Relaxed structures: Co2FeSi

In Co2FeSi, one Si atom in 8 was replaced by Mg, Pd or Pt. All runs used one cell of 32 atoms, in which the atoms and the lattice relaxed.

Mg substituting for Si in Co2FeSi (Fm-3m), 1 in 8, spin-polarized, relaxed in r2SCAN (VASP):
{"group": "Fm-3m", "cell": {"a": 11.226}, "sites": [["Co", "32f", 0.1243, 0.1243, 0.1243], ["Co", "32f", 0.1285, 0.1285, 0.3715], ["Fe", "8c", 0.25, 0.25, 0.25], ["Fe", "24e", 0, 0, 0.2506], ["Mg", "4b", 0, 0, 0.5], ["Si", "4a", 0, 0, 0], ["Si", "24d", 0, 0.25, 0.25]]}

Mg substituting for Si in Co2FeSi (Fm-3m), 1 in 8, spin-polarized, relaxed in PBEsol (VASP):
{"group": "Fm-3m", "cell": {"a": 11.14}, "sites": [["Co", "32f", 0.1242, 0.1242, 0.1242], ["Co", "32f", 0.1287, 0.1287, 0.3713], ["Fe", "8c", 0.25, 0.25, 0.25], ["Fe", "24e", 0, 0, 0.2509], ["Mg", "4b", 0, 0, 0.5], ["Si", "4a", 0, 0, 0], ["Si", "24d", 0, 0.25, 0.25]]}

Mg substituting for Si in Co2FeSi (Fm-3m), 1 in 8, spin-polarized, relaxed in BEEF-vdW (VASP):
{"group": "Fm-3m", "cell": {"a": 11.316}, "sites": [["Co", "32f", 0.1243, 0.1243, 0.1243], ["Co", "32f", 0.1285, 0.1285, 0.3715], ["Fe", "8c", 0.25, 0.25, 0.25], ["Fe", "24e", 0, 0, 0.2505], ["Mg", "4b", 0, 0, 0.5], ["Si", "4a", 0, 0, 0], ["Si", "24d", 0, 0.25, 0.25]]}

Pd substituting for Si in Co2FeSi (Fm-3m), 1 in 8, spin-polarized, relaxed in r2SCAN (VASP):
{"group": "Fm-3m", "cell": {"a": 11.21}, "sites": [["Co", "32f", 0.1236, 0.1236, 0.1236], ["Co", "32f", 0.1303, 0.1303, 0.3697], ["Fe", "8c", 0.25, 0.25, 0.25], ["Fe", "24e", 0, 0, 0.254], ["Pd", "4b", 0, 0, 0.5], ["Si", "4a", 0, 0, 0], ["Si", "24d", 0, 0.25, 0.25]]}

Pd substituting for Si in Co2FeSi (Fm-3m), 1 in 8, spin-polarized, relaxed in PBEsol (VASP):
{"group": "Fm-3m", "cell": {"a": 11.135}, "sites": [["Co", "32f", 0.1233, 0.1233, 0.1233], ["Co", "32f", 0.1307, 0.1307, 0.3693], ["Fe", "8c", 0.25, 0.25, 0.25], ["Fe", "24e", 0, 0, 0.2554], ["Pd", "4b", 0, 0, 0.5], ["Si", "4a", 0, 0, 0], ["Si", "24d", 0, 0.25, 0.25]]}

Pd substituting for Si in Co2FeSi (Fm-3m), 1 in 8, spin-polarized, relaxed in BEEF-vdW (VASP):
{"group": "Fm-3m", "cell": {"a": 11.313}, "sites": [["Co", "32f", 0.1235, 0.1235, 0.1235], ["Co", "32f", 0.1305, 0.1305, 0.3695], ["Fe", "8c", 0.25, 0.25, 0.25], ["Fe", "24e", 0, 0, 0.2545], ["Pd", "4b", 0, 0, 0.5], ["Si", "4a", 0, 0, 0], ["Si", "24d", 0, 0.25, 0.25]]}

Pt substituting for Si in Co2FeSi (Fm-3m), 1 in 8, spin-polarized, relaxed in r2SCAN (VASP):
{"group": "Fm-3m", "cell": {"a": 11.22}, "sites": [["Co", "32f", 0.1236, 0.1236, 0.1236], ["Co", "32f", 0.1306, 0.1306, 0.3694], ["Fe", "8c", 0.25, 0.25, 0.25], ["Fe", "24e", 0, 0, 0.2541], ["Pt", "4b", 0, 0, 0.5], ["Si", "4a", 0, 0, 0], ["Si", "24d", 0, 0.25, 0.25]]}

Pt substituting for Si in Co2FeSi (Fm-3m), 1 in 8, spin-polarized, relaxed in PBEsol (VASP):
{"group": "Fm-3m", "cell": {"a": 11.141}, "sites": [["Co", "32f", 0.1233, 0.1233, 0.1233], ["Co", "32f", 0.1312, 0.1312, 0.3688], ["Fe", "8c", 0.25, 0.25, 0.25], ["Fe", "24e", 0, 0, 0.2558], ["Pt", "4b", 0, 0, 0.5], ["Si", "4a", 0, 0, 0], ["Si", "24d", 0, 0.25, 0.25]]}

Pt substituting for Si in Co2FeSi (Fm-3m), 1 in 8, spin-polarized, relaxed in BEEF-vdW (VASP):
{"group": "Fm-3m", "cell": {"a": 11.319}, "sites": [["Co", "32f", 0.1234, 0.1234, 0.1234], ["Co", "32f", 0.1309, 0.1309, 0.3691], ["Fe", "8c", 0.25, 0.25, 0.25], ["Fe", "24e", 0, 0, 0.2549], ["Pt", "4b", 0, 0, 0.5], ["Si", "4a", 0, 0, 0], ["Si", "24d", 0, 0.25, 0.25]]}
